Cu2GeHfO4 (P-3m1)

Cu2GeHfO4 was modelled from Cu2CdSnO4 (P-3m1; itself made from CuGaO2 by substitution) by replacing Sn by Hf, then replacing Cd by Ge.

Structure relaxed by PBE in the program VASP. Relaxed separately: the machine-learned potential MACE-MPA-0 and r2SCAN (our DFT code).

Computing times, on virtual CPUs of a shared Intel Xeon (Granite Rapids) server
Method | k-points | One run
PBE (VASP) | 12×12×3 | not given
r2SCAN (our DFT code) | 12×12×3 | 54 s on 1 CPU
HSE06 (our DFT code) | 7×7×2 | 2.2 min on 2 CPUs
MACE-MPA-0 | n/a | under 1 s on 1 CPU
One run is the wall time to compute the 8-atom cell from scratch, at fixed geometry with those k-points, plus any analysis of its bands, orbitals and charges, which differs between methods.

A machine-learned potential finds that this structure, once disturbed, distorts and gains at least 158 meV per atom. The density of states is a broadened average over interpolated bands, and can be 20% or more from the value at the Fermi level itself.

The crystal is trigonal (P-3m1). Its primitive cell in extended XYZ format, in Å:
8
Lattice="3.3892 0 0 -1.6946 2.9352 0 0 0 11.2204" pbc="T T T"
O 0 1.957 4.762
O 1.695 0.978 10.154
O 0 1.957 1.066
O 1.695 0.978 6.459
Cu 1.695 0.978 8.344
Cu 0 1.957 2.877
Ge 0 0 0
Hf 0 0 5.61

At 0 K, MACE-MPA-0 finds it unstable, with imaginary vibration at the zone centre (down to 44i cm⁻¹).

Property | Method and value
Formation energy (eV/atom) | PBE gives −1.376, MACE-MPA-0 gives −1.623, r2SCAN gives −1.417
Volume per atom (Å³) | PBE gives 13.95, MACE-MPA-0 gives 13.19, r2SCAN gives 13.56
Bulk modulus (GPa) | MACE-MPA-0 gives 130
Density of states at E_F (states/eV per atom) | PBE gives 0.30, r2SCAN gives 0.26

It has no band gap in PBE, and the states at the Fermi level are mainly O p and Hf d. RevPBE in our DFT code has no result, as its electronic state failed the program's own checks.